Sr2LiAuP2 (Pmm2)

This crystal was built from SrCuP (P-6m2) by making a 2 + 2 superlattice of Cu and Li (10-10) planes (on the ordered crystal's own axes), then replacing Cu by Au.

The geometry is from r2SCAN (our DFT code, 500 eV cutoff) under symmetry constraints. Values from the hybrid HISS+SOC (our DFT code) and PBEsol (our DFT code) follow a separate relaxation.

Computing times, on virtual CPUs of a shared AMD EPYC server
Method | k-points | One run
r2SCAN (our DFT code) | 7×6×2 | 94 s on 1 CPU
r2SCAN (VASP) | 7×6×2 | not given
PBEsol (our DFT code) | 7×6×2 | 52 s on 1 CPU
r2SCAN+SOC (our DFT code) | 7×6×2 | 3.2 min on 2 CPUs
SCAN+rVV10 (VASP) | 7×6×2 | not given
HSE06 (our DFT code) | 4×4×1 | 91 s on 1 CPU
HISS+SOC (our DFT code) | 4×4×1 | 2.9 min on 4 CPUs
One run is the wall time to compute the 12-atom cell from scratch, at fixed geometry with those k-points, plus any analysis of its bands, orbitals and charges, which differs between methods. Semilocal runs correct the energies, forces and stresses of HSE06 (our DFT code) and HISS+SOC (our DFT code) for a coarse k-mesh, and a single run's time leaves them out.

The formation energy's elemental references include orthorhombic P. HISS is a doubly range-separated hybrid on PBE, with exact exchange only at middle range.

The crystal is orthorhombic (Pmm2). Its primitive cell in fractional coordinates:
a, b, c = 4.308, 4.288, 14.858 Å; α, β, γ = 90°, 90°, 90°
P 0 0.5 0.166
P 0 0.5 0.6668
P 0.5 0.5 0.4115
P 0.5 0.5 0.9214
Li 0.5 0.5 0.0863
Li 0 0.5 0.3319
Au 0.5 0.5 0.5823
Au 0 0.5 0.8342
Sr 0 0 0.9985
Sr 0 0 0.501
Sr 0.5 0 0.2495
Sr 0.5 0 0.7505

Band gap (eV): r2SCAN gives 0.00, HISS+SOC gives 0.24, PBEsol gives 0.00
Formation energy (eV/atom): r2SCAN gives −1.045, PBEsol gives −0.925
Volume per atom (Å³): r2SCAN gives 22.87, HISS+SOC gives 22.63, PBEsol gives 22.17
Bulk modulus (GPa): PBEsol gives 57
Shear modulus (GPa): PBEsol gives 35
Debye temperature from elasticity (K): PBEsol gives 298

It has no band gap in r2SCAN.

At 0 K, PBEsol finds no imaginary vibration at the zone centre.